Triclinic C6H12N2Te4 from first principles

C6H12N2Te4 was derived from C6H12N2O4 (P-1) by replacing O by Te.

Method
VASP relaxed the cell in HSE06+D3, with PBE PAW potentials (H, C, N, Te_GW), a 520 eV cutoff, Gaussian smearing of 0.02 eV, 25% exact exchange screened at 0.2 1/Å, and energies, forces and stresses corrected to twice the k-points along each axis by r2SCAN's change. A copy was also relaxed with r2SCAN+D3(BJ) (VASP).

Computing times, on virtual CPUs of a shared AMD EPYC server
Method | k-points | One run
HSE06+D3 (VASP) | 3×3×2 | 7.3 min on 8 CPUs
r2SCAN+D3(BJ) (VASP) | 4×4×3 | 3.8 min on 2 CPUs
r2SCAN+rVV10 (VASP) | 4×4×3 | 10 min on 1 CPU
rMGGAC (VASP) | 4×4×3 | 12 min on 2 CPUs
MN15 (VASP) | 2×2×2 | 6.8 min on 2 CPUs
HSE06+BSE (VASP) | 5×5×4 | 55 min on 16 CPUs
One run is the wall time to compute the 24-atom cell from scratch, at fixed geometry with those k-points, plus any analysis of its bands, orbitals and charges, which differs between methods. Semilocal runs correct the energies, forces and stresses of HSE06+D3 (VASP) for a coarse k-mesh, and a single run's time leaves them out. The time of a method with +BSE in its name includes its semilocal bands and screening, but not the run whose gap it borrows.

An atom moved by 1.4 Å as the cell relaxed, so its bonds may not be those that it was built with. The cell's proportions changed by 42% as it relaxed. Spin-orbit coupling is left out of the properties listed below, though the crystal holds Te. The formation energy's elemental references include diamond-cubic C. Optical values are for the mean permittivity over polarisations, from direct transitions, broadened by 0.1 eV or more, and lack excitons, local fields and phonons. They have a k-mesh of their own (6×6×4), which can leave them a few per cent off. For HSE06+D3 they come from its own bands, often on a coarser mesh. The onset of absorption is not the band gap. In tests on known crystals, it was typically 23% too low in PBEsol and 8% too low in r2SCAN, but 9% too high with the hybrid HSE06. HSE06+D3 (VASP): In tests on layered crystals, this functional mostly had a layer's own lattice within 1%, but put the layers 2 to 3% too far apart. The HSE06+D3 k-mesh is coarse, which can put its gap about 0.05 eV off.

Properties
Property | HSE06+D3 | r2SCAN+D3(BJ)
Band gap (eV) | 1.39 | 0.79
Formation energy (eV/atom) | n/a | 0.019
Volume per atom (Å³) | 13.43 | 13.19
Onset of strong absorption (10 per μm), in eV | 2.37 | 1.78

In HSE06+D3 the gap is indirect; the conduction edge is mainly Te p. MN15 typically makes a semiconductor's gap 1.1 eV too wide. The hybrid MN15 in the program VASP disagrees on the band gap, giving 2.68 eV. The machine-learned potential MACE-MPA-0+D3(BJ) has no result, as it relaxes the crystal to another structure. Excitons were added by the Bethe-Salpeter equation (HSE06+BSE, in VASP), on r2SCAN bands moved rigidly to the gap of HSE06+D3. In tests, such excitons' binding energies lay 10 to 90% above those of published calculations. The ions are held still. In a polar crystal their screening weakens the real binding, at times severalfold if it is well under 1 eV. HSE06's gap is often 1 to 3 eV too narrow in a wide-gap crystal, and about 1 eV in a thin film, which puts the excitons too low by as much, and an index up to 15% too high. In HSE06+BSE, the lowest direct exciton's binding energy is 0.47 eV and the lowest bright exciton's energy is 1.13 eV. The binding energy counts from the smallest direct gap, and that exciton is bright.

Stability
At 0 K, rVV10 in the program VASP finds no imaginary vibration at the zone centre.

Structure
data_C6H12N2Te4
_symmetry_space_group_name_H-M 'P-1'
_symmetry_Int_Tables_number 2
_cell_length_a 5.479
_cell_length_b 6.383
_cell_length_c 9.808
_cell_angle_alpha 86.73
_cell_angle_beta 82.67
_cell_angle_gamma 71.33
loop_
_atom_site_label
_atom_site_fract_x
_atom_site_fract_y
_atom_site_fract_z
H1 0.9292 0.1642 0.1202
H2 0.009 0.7298 0.5334
H3 0.264 0.4762 0.5456
H4 0.2951 0.4303 0.3059
H5 0.3031 0.6885 0.3321
H6 0.0342 0.6556 0.2894
C1 0.2223 0.0964 0.8699
C2 0.9241 0.0222 0.0655
C3 0.0962 0.5639 0.4923
N1 0.1878 0.5848 0.3454
Te1 0.7471 0.6076 0.0643
Te2 0.466 0.0063 0.6836